Relaxed structures: LuScTa2O8

In LuScTa2O8, a fraction x of the Ta atoms was replaced by Nb. Every composition used one cell of 12 atoms with 2 of these sites, and the atoms and the lattice relaxed.

LuScTaNbO8 (P2), relaxed in r2SCAN (VASP):
{"group": "P2", "cell": {"a": 4.925, "b": 5.708, "c": 5.165, "beta": 92.36}, "sites": [["Lu", "1b", 0, 0.1925, 0.5], ["Nb", "1c", 0.5, 0.3165, 0], ["O", "2e", 0.2388, 0.8847, 0.3408], ["O", "2e", 0.2401, 0.1091, 0.8566], ["O", "2e", 0.2729, 0.6028, 0.8011], ["O", "2e", 0.2942, 0.4034, 0.3026], ["Sc", "1a", 0, 0.8095, 0], ["Ta", "1d", 0.5, 0.6814, 0.5]]}

LuScTaNbO8 (P2), relaxed in PBEsol (VASP):
{"group": "P2", "cell": {"a": 4.912, "b": 5.681, "c": 5.14, "beta": 92.44}, "sites": [["Lu", "1b", 0, 0.1933, 0.5], ["Nb", "1c", 0.5, 0.3168, 0], ["O", "2e", 0.2373, 0.8857, 0.34], ["O", "2e", 0.2396, 0.1079, 0.8563], ["O", "2e", 0.2728, 0.6022, 0.8017], ["O", "2e", 0.2936, 0.4038, 0.3028], ["Sc", "1a", 0, 0.8088, 0], ["Ta", "1d", 0.5, 0.6818, 0.5]]}

LuScNb2O8 (P2), relaxed in PBEsol (VASP):
{"group": "P2", "cell": {"a": 4.92, "b": 5.654, "c": 5.127, "beta": 92.5}, "sites": [["Lu", "1b", 0, 0.1996, 0.5], ["Nb", "1c", 0.5, 0.3147, 0], ["Nb", "1d", 0.5, 0.6871, 0.5], ["O", "2e", 0.2379, 0.8868, 0.3398], ["O", "2e", 0.2401, 0.1045, 0.8545], ["O", "2e", 0.2717, 0.5996, 0.7978], ["O", "2e", 0.2922, 0.4054, 0.2991], ["Sc", "1a", 0, 0.8059, 0]]}
